Monoclinic MnCoP2O7 from first principles

The starting structure is that of Mn2P2O7 (C2), with the Mn on one of its sites replaced by Co.

VASP relaxed the atoms and the lattice in PBE+U, with PBE PAW potentials (O, P, Mn_pv, Co), a 520 eV cutoff, Gaussian smearing of 0.05 eV, U = 3.9 eV on Mn d, U = 3.32 eV on Co d and 5×5×3 k-points along the computed cell's own vectors. r2SCAN was run once at that geometry, with no U, from the same starting spins. The spins are collinear and spin–orbit coupling is left out, so no moment has an orbital part. An atom's moment is the part within a sphere round it, so the atoms' moments needn't add up to the cell's. In a test, such moments on V to Ni lay typically 0.2 to 0.4 μB from measured ordered moments. In a test, a search of spin orders like the one below ended with antiparallel spins for three in four known antiferromagnets, and with parallel ones for seven in eight ferromagnets.

Computing times, on virtual CPUs of a shared Intel Xeon server
Method | k-points | Work | Runs | Total CPU time
PBE+U (VASP) | 5×5×3 | 1 cell of 22 atoms, relaxed | 8 | 2.5 h
r2SCAN (VASP) | 5×5×3 | 1 cell of 22 atoms, fixed geometry | 1 | 47 min
A total includes any relaxation, mostly from another method's geometry, and further runs for band edges, spin states, other properties or references, whose cells and meshes can differ.

The PBE+U formation energy is against the pure elements, each relaxed by the same method but with no U on Mn or Co. It includes the fitted corrections of Wang et al. (2021) that the Materials Project uses: −0.687 eV for each O, −1.668 eV for each Mn and −1.638 eV for each Co. In a test on known compounds, such values lay typically 0.05 eV per atom from measured enthalpies, and over 0.18 in one case of ten. It doesn't show whether the crystal is stable against other compounds.

The crystal is monoclinic (C2). Its 22-atom cell in JSON:
{"lattice_angstrom": [[3.3183, -4.2627, -0.0057], [3.3183, 4.2627, -0.0057], [-1.9891, 0.0, 8.9207]], "species": ["O", "O", "O", "O", "O", "O", "O", "O", "O", "O", "O", "O", "O", "O", "P", "P", "P", "P", "Mn", "Mn", "Co", "Co"], "fractional": [[0.0324, 0.9676, 0.25], [0.6364, 0.947, 0.3825], [0.053, 0.3636, 0.1175], [0.9034, 0.6178, 0.3933], [0.3822, 0.0966, 0.1067], [0.621, 0.6323, 0.1454], [0.3677, 0.379, 0.3546], [0.0324, 0.9676, 0.75], [0.6364, 0.947, 0.8825], [0.053, 0.3636, 0.6175], [0.9034, 0.6178, 0.8933], [0.3822, 0.0966, 0.6067], [0.621, 0.6323, 0.6454], [0.3677, 0.379, 0.8546], [0.7837, 0.7854, 0.2959], [0.2146, 0.2163, 0.2041], [0.7837, 0.7854, 0.7959], [0.2146, 0.2163, 0.7041], [0.3016, 0.6984, 0.0], [0.3016, 0.6984, 0.5], [0.6812, 0.3188, 0.0], [0.6812, 0.3188, 0.5]]}

Spin moments in μB, in the same order of atoms:
PBE+U: 0.00 0.01 −0.01 0.01 −0.01 −0.01 0.01 0.00 −0.01 0.01 −0.01 0.01 0.01 −0.01 0.00 0.00 0.00 0.00 4.66 −4.66 −2.77 2.77
r2SCAN: 0.00 0.01 −0.01 0.01 −0.01 −0.01 0.01 0.00 −0.01 0.01 −0.01 0.01 0.01 −0.01 0.00 0.00 0.00 0.00 4.59 −4.59 −2.74 2.74

Property | Method and value
Net spin moment of the 22-atom cell | PBE+U gives 0.00 μB, r2SCAN gives 0.00 μB
Formation energy | PBE+U gives −2.423 eV/atom
Volume | PBE+U gives 11.47 Å³ per atom

In PBE+U the state given has antiparallel spins that cancel, and a gap at the computed k-points. Its spins started with sizes of 5 μB on Mn and 4 μB on Co. The cell was doubled to hold this order. The crystal was first relaxed from a start with parallel spins, and two other patterns of signs were then tried at that geometry. The lower lay 4 meV per atom of Co or Mn below the first state, so it was relaxed in its turn and is the one given. The first had parallel spins, with a net moment of 16.00 μB for this cell. So small a difference leaves the true order open. The relaxation kept the symmetry of the atoms and their starting spins. Any distortions of under 0.02 Å were then averaged out.